Ba4HfSnPb2O12 (I4/mmm)

This crystal was modelled from Ba2TiPbO6 (P4/mmm; itself made from BaTiO3 by substitution) by replacing Ti by Hf, then replacing 50% of the Hf by Sn in an ordered pattern.

Quantum ESPRESSO relaxed the cell in PBEsol, with GBRV 1.5 ultrasoft PBEsol pseudopotentials, cutoffs of 60 Ry for the orbitals and 480 Ry for the density, and Gaussian smearing of 0.02 eV. That geometry also served for the hybrid HSE06@PBE (GPAW).

Computing times, on virtual CPUs of a shared server
Method | k-points | One run
PBEsol (Quantum ESPRESSO) | 4×4×4 | 5.5 min on 8 CPUs
r2SCAN (VASP) | 4×4×4 | not given
HSE06@PBE (GPAW) | 2×2×2 | not given
One run is the wall time to compute the 20-atom cell from scratch, at fixed geometry with those k-points, plus any analysis of its bands, orbitals and charges, which differs between methods.

A machine-learned potential finds that this structure, once disturbed, distorts and gains at least 12 meV per atom. Spin-orbit coupling is left out of the properties listed below, though the crystal holds Pb.

The crystal is tetragonal (I4/mmm). Its primitive cell in POSCAR format:
Ba4HfSnPb2O12
1.0
-4.2064 4.2064 0
-4.2064 -4.2064 0
4.2064 0 8.4269
O Sn Hf Ba Pb
12 1 1 4 2
Direct
0.1286 0.1286 0.2572
0.6285 0.6285 0.257
0.75 0.75 0
0.25 0.25 0
0.25 0.75 0
0.75 0.25 0
0.3714 0.3714 0.7428
0.8715 0.8715 0.743
0.9996 0.9996 0.5
0.5004 0.5004 0.5
0.5004 0.9996 0.5
0.9996 0.5004 0.5
0.25 0.25 0.5
0.75 0.75 0.5
0.1265 0.6265 0.253
0.6265 0.1265 0.253
0.3735 0.8735 0.747
0.8735 0.3735 0.747
0.9999 0.9999 0.9998
0.5001 0.5001 0.0002

Property | PBEsol | HSE06@PBE
Band gap (eV) | 0.56 | 1.55
Formation energy (eV/atom) | −2.333 | n/a
Volume per atom (Å³) | 14.91 | n/a

In PBEsol the gap is direct in this ordered cell; the valence edge is mainly O p; the conduction edge is mainly O p and Pb s.

At 0 K, the machine-learned potential MACE-MPA-0+D3(BJ) finds it unstable, with imaginary vibration at the zone centre (down to 144i cm⁻¹).